Relaxed structures: InAlAsSb

One point defect at a time was put into InAlAsSb: In vacancy; Sb-on-In antisite; Sb vacancy. The perfect cell has 36 atoms. Its lattice was held, and the atoms relaxed.

A neutral In vacancy in InAlAsSb (P3m1), 36-atom cell, relaxed in PBEsol:
{"group": "R3m", "cell": {"a": 12.953, "c": 21.248}, "sites": [["Al", "9b", 0.2106, 0.1053, 0.0043], ["Al", "9b", 0.2213, 0.4425, 0.0051], ["Al", "9b", 0.222, 0.4441, 0.3452], ["As", "9b", 0.1943, 0.0972, 0.7932], ["As", "9b", 0.2217, 0.4433, 0.1208], ["As", "9b", 0.222, 0.4441, 0.7873], ["In", "3a", 0, 0, 0.1625], ["In", "3a", 0, 0, 0.4957], ["In", "18c", 0.0097, 0.3382, 0.4935], ["Sb", "3a", 0, 0, 0.2952], ["Sb", "3a", 0, 0, 0.6291], ["Sb", "3a", 0, 0, 0.944], ["Sb", "18c", 0.0012, 0.3362, 0.2948]]}

A neutral Sb-on-In antisite in InAlAsSb (P3m1), 36-atom cell, relaxed in PBEsol:
{"group": "R3m", "cell": {"a": 12.953, "c": 21.248}, "sites": [["Al", "9b", 0.2211, 0.4422, 0.337], ["Al", "9b", 0.2215, 0.4431, 0.6716], ["Al", "9b", 0.2216, 0.1108, 0.3388], ["As", "9b", 0.2164, 0.4328, 0.4523], ["As", "9b", 0.2216, 0.1108, 0.4547], ["As", "9b", 0.2222, 0.1111, 0.1208], ["In", "3a", 0, 0, 0.1624], ["In", "3a", 0, 0, 0.4974], ["In", "18c", 0.001, 0.336, 0.8298], ["Sb", "3a", 0, 0, 0.2953], ["Sb", "3a", 0, 0, 0.6304], ["Sb", "3a", 0, 0, 0.826], ["Sb", "3a", 0, 0, 0.9657], ["Sb", "18c", 0.0002, 0.3345, 0.6287]]}

A neutral Sb vacancy in InAlAsSb (P3m1), 36-atom cell, relaxed in PBEsol:
{"group": "R3m", "cell": {"a": 12.953, "c": 21.248}, "sites": [["Al", "9b", 0.2171, 0.1086, 0.6778], ["Al", "9b", 0.221, 0.1105, 0.3371], ["Al", "9b", 0.222, 0.444, 0.6651], ["As", "9b", 0.2059, 0.103, 0.795], ["As", "9b", 0.2205, 0.1103, 0.115], ["As", "9b", 0.2209, 0.1104, 0.4528], ["In", "3a", 0, 0, 0.1595], ["In", "3a", 0, 0, 0.4959], ["In", "3a", 0, 0, 0.8731], ["In", "18c", 0.0017, 0.3338, 0.4922], ["Sb", "3a", 0, 0, 0.2923], ["Sb", "3a", 0, 0, 0.629], ["Sb", "18c", 0.0013, 0.3367, 0.9599]]}
